Relaxed structures: CaPtP

One point defect at a time was put into CaPtP: P vacancy; O interstitial; N interstitial. The perfect cell has 24 atoms. Its lattice was held, and the atoms relaxed.

A neutral P vacancy in CaPtP (P213), 24-atom cell, relaxed in r2SCAN:
{"group": "R3", "cell": {"a": 8.805, "c": 21.568}, "sites": [["Ca", "3a", 0, 0, 0.4427], ["Ca", "3a", 0, 0, 0.9484], ["Ca", "9b", 0.0893, 0.3948, 0.3495], ["Ca", "9b", 0.1, 0.4052, 0.8504], ["P", "3a", 0, 0, 0.0906], ["P", "9b", 0.0932, 0.7182, 0.9637], ["P", "9b", 0.1176, 0.7469, 0.4763], ["Pt", "3a", 0, 0, 0.2907], ["Pt", "3a", 0, 0, 0.8035], ["Pt", "9b", 0.0328, 0.8295, 0.57], ["Pt", "9b", 0.0418, 0.7643, 0.0667]]}

A neutral P vacancy in CaPtP (P213), 24-atom cell, relaxed in PBEsol:
{"group": "R3", "cell": {"a": 8.748, "c": 21.428}, "sites": [["Ca", "3a", 0, 0, 0.4423], ["Ca", "3a", 0, 0, 0.9486], ["Ca", "9b", 0.0892, 0.395, 0.3498], ["Ca", "9b", 0.0998, 0.4054, 0.8503], ["P", "3a", 0, 0, 0.0908], ["P", "9b", 0.0924, 0.7173, 0.9633], ["P", "9b", 0.1169, 0.7465, 0.4768], ["Pt", "3a", 0, 0, 0.2906], ["Pt", "3a", 0, 0, 0.8038], ["Pt", "9b", 0.0317, 0.8306, 0.5699], ["Pt", "9b", 0.0417, 0.764, 0.0665]]}

A neutral O interstitial in CaPtP (P213), 24-atom cell, relaxed in r2SCAN:
25
Lattice="6.2261 0 6.2261 0 6.2261 6.2261 -6.2261 0 6.2261" pbc="T T T"
Pt -0.512 0.47 3.695
P 1.154 1.948 4.276
Ca -2.454 2.412 5.637
Pt 0.551 3.588 5.756
Ca -5.629 0.549 6.894
Ca 0.616 0.599 6.9
P 1.937 4.248 7.472
P -1.919 1.105 8.218
P 4.237 1.053 8.256
Pt -3.617 2.517 8.823
Ca -0.59 3.67 8.812
Pt 2.597 2.532 8.859
Ca -3.717 5.569 10.049
Ca 2.515 5.588 9.999
Pt -0.651 0.609 10.061
P 1.191 1.878 10.556
P 5.079 4.992 11.329
P -1.093 5.03 11.399
Ca -2.487 2.446 11.896
Pt 0.586 3.576 11.967
Pt -2.573 5.635 13.039
Pt 3.669 5.599 13.027
P 1.962 4.224 13.673
O 1.008 5.177 14.627
Ca -0.639 3.676 15.019

A neutral O interstitial in CaPtP (P213), 24-atom cell, relaxed in PBEsol:
25
Lattice="6.1857 0 6.1857 0 6.1857 6.1857 -6.1857 0 6.1857" pbc="T T T"
Pt -0.505 0.464 3.668
P 1.153 1.93 4.257
Ca -2.439 2.398 5.602
Pt 0.541 3.56 5.728
Ca -5.596 0.546 6.847
Ca 0.611 0.59 6.849
P 1.914 4.231 7.434
P -1.895 1.103 8.154
P 4.214 1.054 8.196
Pt -3.586 2.499 8.773
Pt 2.584 2.525 8.807
Ca -0.586 3.644 8.759
Ca 2.501 5.555 9.935
Pt -0.648 0.606 9.997
Ca -3.686 5.533 9.979
P 1.195 1.855 10.492
P 5.041 4.949 11.244
P -1.095 4.992 11.32
Ca -2.479 2.438 11.827
Pt 0.575 3.546 11.889
Pt -2.566 5.604 12.95
Pt 3.646 5.57 12.935
P 1.953 4.192 13.581
O 0.996 5.149 14.538
Ca -0.631 3.646 14.923

A neutral N interstitial in CaPtP (P213), 24-atom cell, relaxed in r2SCAN:
25
Lattice="6.2261 0 6.2261 0 6.2261 6.2261 -6.2261 0 6.2261" pbc="T T T"
Pt -0.49 0.519 3.639
P 1.169 1.98 4.258
Ca -2.462 2.472 5.605
Pt 0.632 3.662 5.706
Ca 0.649 0.596 6.826
Ca -5.549 0.623 6.852
P 1.991 4.294 7.419
P -1.92 1.116 8.21
P 4.348 1.187 8.167
Pt 2.494 2.44 8.669
Ca -0.571 3.71 8.726
Pt -3.596 2.577 8.807
Pt -0.471 0.58 9.892
Ca -3.677 5.602 9.94
Ca 2.524 5.601 9.94
N 4.204 4.148 10.377
P 1.244 1.938 10.524
P -1.138 5.036 11.265
P 5.136 5.084 11.312
Ca -2.463 2.496 11.832
Pt 0.572 3.635 11.911
Pt -2.538 5.682 12.975
Pt 3.715 5.701 13.034
P 2.032 4.253 13.571
Ca -0.571 3.709 14.926

A neutral N interstitial in CaPtP (P213), 24-atom cell, relaxed in PBEsol:
25
Lattice="6.1857 0 6.1857 0 6.1857 6.1857 -6.1857 0 6.1857" pbc="T T T"
Pt -0.481 0.508 3.612
P 1.167 1.961 4.236
Ca -2.448 2.458 5.577
Pt 0.622 3.635 5.676
Ca -5.517 0.615 6.805
Ca 0.643 0.59 6.779
P 1.975 4.275 7.378
P 4.328 1.19 8.112
P -1.901 1.114 8.15
Pt 2.485 2.432 8.621
Ca -0.564 3.681 8.67
Pt -3.568 2.565 8.754
Pt -0.461 0.569 9.824
Ca -3.652 5.569 9.871
Ca 2.511 5.573 9.875
N 4.159 4.106 10.295
P 1.242 1.922 10.464
P -1.139 4.994 11.183
P 5.098 5.046 11.235
Ca -2.451 2.48 11.758
Pt 0.561 3.608 11.841
Pt -2.525 5.651 12.883
Pt 3.688 5.673 12.944
P 2.014 4.232 13.489
Ca -0.559 3.685 14.833
